Relaxed structures: TiPtSe4

One point defect at a time was put into TiPtSe4: Se vacancy (next to 3 Ti); Se vacancy (next to 3 Pt). The perfect cell has 24 atoms. Its lattice was held, and the atoms relaxed.

A neutral Se vacancy (next to 3 Ti) in TiPtSe4 (P-3m1), 24-atom cell, relaxed in PBE+D3(BJ) (VASP):
{"group": "P3m1", "cell": {"a": 7.275, "c": 10.827}, "sites": [["Pt", "1b", "1/3", "2/3", 0.0084], ["Pt", "3d", 0.3327, 0.1663, 0.9995], ["Se", "1a", 0, 0, 0.8736], ["Se", "1c", "2/3", "1/3", 0.1235], ["Se", "1c", "2/3", "1/3", 0.6621], ["Se", "3d", 0.007, 0.5035, 0.8781], ["Se", "3d", 0.161, 0.3221, 0.6216], ["Se", "3d", 0.1625, 0.3251, 0.1278], ["Se", "3d", 0.5021, 0.0042, 0.3589], ["Ti", "1b", "1/3", "2/3", 0.4927], ["Ti", "3d", 0.3773, 0.1887, 0.5067]]}
